Monoclinic HfNbZrTiSi4 from first principles

This crystal was built from Hf2ZrTiSi4 (Pm; itself made from TiSi by substitution) by making a 1 + 1 superlattice of Hf and Nb (001) planes (on the ordered crystal's own axes).

Structure relaxed by r2SCAN in the program VASP. Relaxed separately: the machine-learned potential SevenNet-0.

Computing times, on virtual CPUs of a shared Intel Xeon server
Method | k-points | One run
r2SCAN (VASP) | 10×8×6 | not given
r2SCAN (GPAW) | 10×8×6 | 7.5 min on 8 CPUs
TPSS (VASP) | 10×8×6 | not given
SevenNet-0 | n/a | under 1 s on 1 CPU
One run is the wall time to compute the 8-atom cell from scratch, at fixed geometry with those k-points, plus any analysis of its bands, orbitals and charges, which differs between methods.

The density of states is a broadened average over interpolated bands, and can be 20% or more from the value at the Fermi level itself.

The crystal is monoclinic (Pm). Its primitive cell in POSCAR format:
HfNbZrTiSi4
1.0
3.7241 0 0
0 5.1522 0.022
0 -0.0425 6.7268
Si Ti Zr Nb Hf
4 1 1 1 1
Direct
0.5 0.8619 0.4424
0 0.135 0.5333
0 0.3598 0.0528
0.5 0.6421 0.9708
0 0.8751 0.1755
0 0.6268 0.6753
0.5 0.3738 0.3237
0.5 0.1255 0.8263

At 0 K, SevenNet-0 finds no imaginary vibration in a supercell of 64 atoms.

Property | Method and value
Formation energy (eV/atom) | r2SCAN gives −0.806, SevenNet-0 gives −0.809
Volume per atom (Å³) | r2SCAN gives 16.13, SevenNet-0 gives 16.39
Bulk modulus (GPa) | SevenNet-0 gives 151
Density of states within 0.4 eV of E_F (states/eV per atom) | r2SCAN gives 0.39

It has no band gap in r2SCAN.